Computed properties of CuTa2Sb3 (P-4m2)

CuTa2Sb3 was modelled from CuZr2Sb3 (P-4m2) by replacing Zr by Ta.

Structure relaxed by r2SCAN in our DFT code. Relaxed separately: the hybrid HSE06 (our DFT code), PBEsol (our DFT code) and the machine-learned potential PET-OMat-S.

Computing times, on virtual CPUs of a shared AMD EPYC server
Method | k-points | One run
r2SCAN (our DFT code) | 9×9×4 | 58 s on 1 CPU
r2SCAN (VASP) | 9×9×4 | not given
PBEsol (our DFT code) | 9×9×4 | 43 s on 1 CPU
MN12-L (VASP) | 9×9×4 | not given
LAK (VASP) | 9×9×4 | not given
HSE06 (our DFT code) | 7×7×3 | 88 s on 2 CPUs
PET-OMat-S | n/a | under 1 s on 1 CPU
One run is the wall time to compute the 6-atom cell from scratch, at fixed geometry with those k-points, plus any analysis of its bands, orbitals and charges, which differs between methods.

HSE06 tends to make a metal's bands too wide and its moments too large, so a GGA is often nearer to measurement. The density of states is a broadened average over interpolated bands, and can be 20% or more from the value at the Fermi level itself.

Property | r2SCAN | HSE06 | PBEsol | PET-OMat-S
Formation energy (eV/atom) | −0.063 | −0.137 | −0.094 | −0.026
Volume per atom (Å³) | 19.68 | 19.53 | 19.25 | 20.07
Bulk modulus (GPa) | n/a | 139 | 142 | 123
Density of states at E_F (states/eV per atom) | 0.54 | 0.45 | 0.55 | n/a
Shear modulus (GPa) | n/a | 78 | 82 | 71
Debye temperature from elasticity (K) | n/a | 323 | 332 | 311
Highest phonon at Γ (cm⁻¹) | 197 | 202 | 204 | 191

It has no band gap in r2SCAN, and the states at the Fermi level are mainly Ta d. It has none in HSE06 either.

At 0 K, r2SCAN finds no imaginary vibration at the zone centre.

data_CuTa2Sb3
_symmetry_space_group_name_H-M 'P-4m2'
_symmetry_Int_Tables_number 115
_cell_length_a 3.758
_cell_length_b 3.758
_cell_length_c 8.361
_cell_angle_alpha 90
_cell_angle_beta 90
_cell_angle_gamma 90
loop_
_atom_site_label
_atom_site_fract_x
_atom_site_fract_y
_atom_site_fract_z
Cu1 0 0 0
Ta1 0 0.5 0.2585
Sb1 0.5 0.5 0
Sb2 0.5 0 0.3843